Relaxed structures: Ba2Ag4InSn3

In Ba2Ag4InSn3, every Sn atom was replaced by Si, Ge or Pb. Each began in the structure of Ba2Ag4InSn3, and the atoms and the lattice relaxed within its symmetry.

Ba2Ag4InSn3 (P-4m2), relaxed in PBEsol (our DFT code):
{"group": "P-4m2", "cell": {"a": 4.761, "c": 11.365}, "sites": [["Ag", "1a", 0, 0, 0], ["Ag", "1b", 0.5, 0.5, 0], ["Ag", "2g", 0, 0.5, 0.6333], ["Ba", "2g", 0, 0.5, 0.243], ["In", "1c", 0.5, 0.5, 0.5], ["Sn", "1d", 0, 0, 0.5], ["Sn", "2g", 0, 0.5, 0.8738]]}

Ba2Ag4InSn3 (P-4m2), relaxed in vdW-DF-cx (VASP):
{"group": "P-4m2", "cell": {"a": 4.77, "c": 11.374}, "sites": [["Ag", "1a", 0, 0, 0], ["Ag", "1b", 0.5, 0.5, 0], ["Ag", "2g", 0, 0.5, 0.6338], ["Ba", "2g", 0, 0.5, 0.243], ["In", "1c", 0.5, 0.5, 0.5], ["Sn", "1d", 0, 0, 0.5], ["Sn", "2g", 0, 0.5, 0.8737]]}

Ba2Ag4InSn3 (P-4m2), relaxed in r2SCAN+rVV10+SOC (our DFT code):
{"group": "P-4m2", "cell": {"a": 4.784, "c": 11.452}, "sites": [["Ag", "1a", 0, 0, 0], ["Ag", "1b", 0.5, 0.5, 0], ["Ag", "2g", 0, 0.5, 0.6332], ["Ba", "2g", 0, 0.5, 0.2431], ["In", "1c", 0.5, 0.5, 0.5], ["Sn", "1d", 0, 0, 0.5], ["Sn", "2g", 0, 0.5, 0.8738]]}

Ba2Ag4InSn3 (P-4m2), relaxed in MS-B86bl (VASP):
{"group": "P-4m2", "cell": {"a": 4.813, "c": 11.505}, "sites": [["Ag", "1a", 0, 0, 0], ["Ag", "1b", 0.5, 0.5, 0], ["Ag", "2g", 0, 0.5, 0.6336], ["Ba", "2g", 0, 0.5, 0.243], ["In", "1c", 0.5, 0.5, 0.5], ["Sn", "1d", 0, 0, 0.5], ["Sn", "2g", 0, 0.5, 0.8749]]}

Ba2Ag4InSn3 (P-4m2), relaxed in HSE06 (our DFT code):
{"group": "P-4m2", "cell": {"a": 4.824, "c": 11.607}, "sites": [["Ag", "1a", 0, 0, 0], ["Ag", "1b", 0.5, 0.5, 0], ["Ag", "2g", 0, 0.5, 0.6346], ["Ba", "2g", 0, 0.5, 0.2419], ["In", "1c", 0.5, 0.5, 0.5], ["Sn", "1d", 0, 0, 0.5], ["Sn", "2g", 0, 0.5, 0.8746]]}

Ba2Ag4InSn3 (P-4m2), relaxed in HSE03 (our DFT code):
{"group": "P-4m2", "cell": {"a": 4.831, "c": 11.614}, "sites": [["Ag", "1a", 0, 0, 0], ["Ag", "1b", 0.5, 0.5, 0], ["Ag", "2g", 0, 0.5, 0.6346], ["Ba", "2g", 0, 0.5, 0.2419], ["In", "1c", 0.5, 0.5, 0.5], ["Sn", "1d", 0, 0, 0.5], ["Sn", "2g", 0, 0.5, 0.8745]]}

Ba2Ag4InSi3 (P-4m2), relaxed in PBEsol (our DFT code):
{"group": "P-4m2", "cell": {"a": 4.514, "c": 10.873}, "sites": [["Ag", "1a", 0, 0, 0], ["Ag", "1b", 0.5, 0.5, 0], ["Ag", "2g", 0, 0.5, 0.6433], ["Ba", "2g", 0, 0.5, 0.2407], ["In", "1c", 0.5, 0.5, 0.5], ["Si", "1d", 0, 0, 0.5], ["Si", "2g", 0, 0.5, 0.8786]]}

Ba2Ag4InSi3 (P-4m2), relaxed in r2SCAN+rVV10+SOC (our DFT code):
{"group": "P-4m2", "cell": {"a": 4.545, "c": 10.963}, "sites": [["Ag", "1a", 0, 0, 0], ["Ag", "1b", 0.5, 0.5, 0], ["Ag", "2g", 0, 0.5, 0.6428], ["Ba", "2g", 0, 0.5, 0.2405], ["In", "1c", 0.5, 0.5, 0.5], ["Si", "1d", 0, 0, 0.5], ["Si", "2g", 0, 0.5, 0.8786]]}

Ba2Ag4InSi3 (P-4m2), relaxed in MS-B86bl (VASP):
{"group": "P-4m2", "cell": {"a": 4.57, "c": 11.0}, "sites": [["Ag", "1a", 0, 0, 0], ["Ag", "1b", 0.5, 0.5, 0], ["Ag", "2g", 0, 0.5, 0.6424], ["Ba", "2g", 0, 0.5, 0.2407], ["In", "1c", 0.5, 0.5, 0.5], ["Si", "1d", 0, 0, 0.5], ["Si", "2g", 0, 0.5, 0.88]]}

Ba2Ag4InSi3 (P-4m2), relaxed in HSE03 (our DFT code):
{"group": "P-4m2", "cell": {"a": 4.576, "c": 11.103}, "sites": [["Ag", "1a", 0, 0, 0], ["Ag", "1b", 0.5, 0.5, 0], ["Ag", "2g", 0, 0.5, 0.6442], ["Ba", "2g", 0, 0.5, 0.239], ["In", "1c", 0.5, 0.5, 0.5], ["Si", "1d", 0, 0, 0.5], ["Si", "2g", 0, 0.5, 0.8794]]}

Ba2Ag4InGe3 (P-4m2), relaxed in PBEsol (our DFT code):
{"group": "P-4m2", "cell": {"a": 4.56, "c": 11.086}, "sites": [["Ag", "1a", 0, 0, 0], ["Ag", "1b", 0.5, 0.5, 0], ["Ag", "2g", 0, 0.5, 0.6407], ["Ba", "2g", 0, 0.5, 0.24], ["Ge", "1d", 0, 0, 0.5], ["Ge", "2g", 0, 0.5, 0.8759], ["In", "1c", 0.5, 0.5, 0.5]]}

Ba2Ag4InGe3 (P-4m2), relaxed in r2SCAN+rVV10+SOC (our DFT code):
{"group": "P-4m2", "cell": {"a": 4.589, "c": 11.143}, "sites": [["Ag", "1a", 0, 0, 0], ["Ag", "1b", 0.5, 0.5, 0], ["Ag", "2g", 0, 0.5, 0.6399], ["Ba", "2g", 0, 0.5, 0.2398], ["Ge", "1d", 0, 0, 0.5], ["Ge", "2g", 0, 0.5, 0.8758], ["In", "1c", 0.5, 0.5, 0.5]]}

Ba2Ag4InGe3 (P-4m2), relaxed in MS-B86bl (VASP):
{"group": "P-4m2", "cell": {"a": 4.606, "c": 11.203}, "sites": [["Ag", "1a", 0, 0, 0], ["Ag", "1b", 0.5, 0.5, 0], ["Ag", "2g", 0, 0.5, 0.6398], ["Ba", "2g", 0, 0.5, 0.2402], ["Ge", "1d", 0, 0, 0.5], ["Ge", "2g", 0, 0.5, 0.8752], ["In", "1c", 0.5, 0.5, 0.5]]}

Ba2Ag4InGe3 (P-4m2), relaxed in HSE03 (our DFT code):
{"group": "P-4m2", "cell": {"a": 4.631, "c": 11.305}, "sites": [["Ag", "1a", 0, 0, 0], ["Ag", "1b", 0.5, 0.5, 0], ["Ag", "2g", 0, 0.5, 0.6412], ["Ba", "2g", 0, 0.5, 0.2385], ["Ge", "1d", 0, 0, 0.5], ["Ge", "2g", 0, 0.5, 0.8765], ["In", "1c", 0.5, 0.5, 0.5]]}

Ba2Ag4InPb3 (P-4m2), relaxed in PBEsol (our DFT code):
{"group": "P-4m2", "cell": {"a": 4.84, "c": 11.586}, "sites": [["Ag", "1a", 0, 0, 0], ["Ag", "1b", 0.5, 0.5, 0], ["Ag", "2g", 0, 0.5, 0.631], ["Ba", "2g", 0, 0.5, 0.2428], ["In", "1c", 0.5, 0.5, 0.5], ["Pb", "1d", 0, 0, 0.5], ["Pb", "2g", 0, 0.5, 0.8719]]}

Ba2Ag4InPb3 (P-4m2), relaxed in vdW-DF-cx (VASP):
{"group": "P-4m2", "cell": {"a": 4.84, "c": 11.607}, "sites": [["Ag", "1a", 0, 0, 0], ["Ag", "1b", 0.5, 0.5, 0], ["Ag", "2g", 0, 0.5, 0.6318], ["Ba", "2g", 0, 0.5, 0.243], ["In", "1c", 0.5, 0.5, 0.5], ["Pb", "1d", 0, 0, 0.5], ["Pb", "2g", 0, 0.5, 0.8718]]}

Ba2Ag4InPb3 (P-4m2), relaxed in r2SCAN+rVV10+SOC (our DFT code):
{"group": "P-4m2", "cell": {"a": 4.836, "c": 11.731}, "sites": [["Ag", "1a", 0, 0, 0], ["Ag", "1b", 0.5, 0.5, 0], ["Ag", "2g", 0, 0.5, 0.6319], ["Ba", "2g", 0, 0.5, 0.2425], ["In", "1c", 0.5, 0.5, 0.5], ["Pb", "1d", 0, 0, 0.5], ["Pb", "2g", 0, 0.5, 0.871]]}

Ba2Ag4InPb3 (P-4m2), relaxed in MS-B86bl (VASP):
{"group": "P-4m2", "cell": {"a": 4.916, "c": 11.685}, "sites": [["Ag", "1a", 0, 0, 0], ["Ag", "1b", 0.5, 0.5, 0], ["Ag", "2g", 0, 0.5, 0.6303], ["Ba", "2g", 0, 0.5, 0.2426], ["In", "1c", 0.5, 0.5, 0.5], ["Pb", "1d", 0, 0, 0.5], ["Pb", "2g", 0, 0.5, 0.8731]]}

Ba2Ag4InPb3 (P-4m2), relaxed in HSE06 (our DFT code):
{"group": "P-4m2", "cell": {"a": 4.914, "c": 11.801}, "sites": [["Ag", "1a", 0, 0, 0], ["Ag", "1b", 0.5, 0.5, 0], ["Ag", "2g", 0, 0.5, 0.6318], ["Ba", "2g", 0, 0.5, 0.2417], ["In", "1c", 0.5, 0.5, 0.5], ["Pb", "1d", 0, 0, 0.5], ["Pb", "2g", 0, 0.5, 0.8726]]}

Ba2Ag4InPb3 (P-4m2), relaxed in HSE03 (our DFT code):
{"group": "P-4m2", "cell": {"a": 4.919, "c": 11.825}, "sites": [["Ag", "1a", 0, 0, 0], ["Ag", "1b", 0.5, 0.5, 0], ["Ag", "2g", 0, 0.5, 0.6319], ["Ba", "2g", 0, 0.5, 0.2418], ["In", "1c", 0.5, 0.5, 0.5], ["Pb", "1d", 0, 0, 0.5], ["Pb", "2g", 0, 0.5, 0.8726]]}

Ba2Ag4InGe3 (P-4m2), held on the lattice of Ba2Ag4InSn3, relaxed in r2SCAN (our DFT code):
{"group": "P-4m2", "cell": {"a": 4.82, "c": 11.522}, "sites": [["Ag", "1a", 0, 0, 0], ["Ag", "1b", 0.5, 0.5, 0], ["Ag", "2g", 0, 0.5, 0.6369], ["Ba", "2g", 0, 0.5, 0.2369], ["Ge", "1d", 0, 0, 0.5], ["Ge", "2g", 0, 0.5, 0.8788], ["In", "1c", 0.5, 0.5, 0.5]]}

Ba2Ag4InGe3 (P-4m2), held on the lattice of Ba2Ag4InSn3, relaxed in PBEsol (our DFT code):
{"group": "P-4m2", "cell": {"a": 4.761, "c": 11.364}, "sites": [["Ag", "1a", 0, 0, 0], ["Ag", "1b", 0.5, 0.5, 0], ["Ag", "2g", 0, 0.5, 0.6381], ["Ba", "2g", 0, 0.5, 0.2377], ["Ge", "1d", 0, 0, 0.5], ["Ge", "2g", 0, 0.5, 0.8789], ["In", "1c", 0.5, 0.5, 0.5]]}

Ba2Ag4InGe3 (P-4m2), held on the lattice of Ba2Ag4InSn3, relaxed in r2SCAN+rVV10+SOC (our DFT code):
{"group": "P-4m2", "cell": {"a": 4.785, "c": 11.449}, "sites": [["Ag", "1a", 0, 0, 0], ["Ag", "1b", 0.5, 0.5, 0], ["Ag", "2g", 0, 0.5, 0.6373], ["Ba", "2g", 0, 0.5, 0.2375], ["Ge", "1d", 0, 0, 0.5], ["Ge", "2g", 0, 0.5, 0.8784], ["In", "1c", 0.5, 0.5, 0.5]]}

Ba2Ag4InGe3 (P-4m2), held on the lattice of Ba2Ag4InSn3, relaxed in MS-B86bl (VASP):
{"group": "P-4m2", "cell": {"a": 4.814, "c": 11.503}, "sites": [["Ag", "1a", 0, 0, 0], ["Ag", "1b", 0.5, 0.5, 0], ["Ag", "2g", 0, 0.5, 0.6379], ["Ba", "2g", 0, 0.5, 0.2382], ["Ge", "1d", 0, 0, 0.5], ["Ge", "2g", 0, 0.5, 0.881], ["In", "1c", 0.5, 0.5, 0.5]]}

Ba2Ag4InGe3 (P-4m2), held on the lattice of Ba2Ag4InSn3, relaxed in HSE03 (our DFT code):
{"group": "P-4m2", "cell": {"a": 4.831, "c": 11.612}, "sites": [["Ag", "1a", 0, 0, 0], ["Ag", "1b", 0.5, 0.5, 0], ["Ag", "2g", 0, 0.5, 0.6391], ["Ba", "2g", 0, 0.5, 0.2359], ["Ge", "1d", 0, 0, 0.5], ["Ge", "2g", 0, 0.5, 0.8794], ["In", "1c", 0.5, 0.5, 0.5]]}
